Relaxed structures: YPtSb

In YPtSb, every Y atom was replaced by Mg, Sc or Lu. Each began in the structure of YPtSb, and the atoms and the lattice relaxed within its symmetry.

YPtSb (F-43m), relaxed in SCAN (VASP):
{"group": "F-43m", "cell": {"a": 6.535}, "sites": [["Pt", "4c", 0.25, 0.25, 0.25], ["Sb", "4a", 0, 0, 0], ["Y", "4b", 0, 0, 0.5]]}

LuPtSb (F-43m), relaxed in SCAN (VASP):
{"group": "F-43m", "cell": {"a": 6.433}, "sites": [["Lu", "4b", 0, 0, 0.5], ["Pt", "4c", 0.25, 0.25, 0.25], ["Sb", "4a", 0, 0, 0]]}

MgPtSb (F-43m), held on the lattice of YPtSb, relaxed in PBEsol (VASP):
{"group": "F-43m", "cell": {"a": 6.528}, "sites": [["Mg", "4b", 0, 0, 0.5], ["Pt", "4c", 0.25, 0.25, 0.25], ["Sb", "4a", 0, 0, 0]]}

MgPtSb (F-43m), held on the lattice of YPtSb, relaxed in LDA (GPAW):
{"group": "F-43m", "cell": {"a": 6.47}, "sites": [["Mg", "4b", 0, 0, 0.5], ["Pt", "4c", 0.25, 0.25, 0.25], ["Sb", "4a", 0, 0, 0]]}
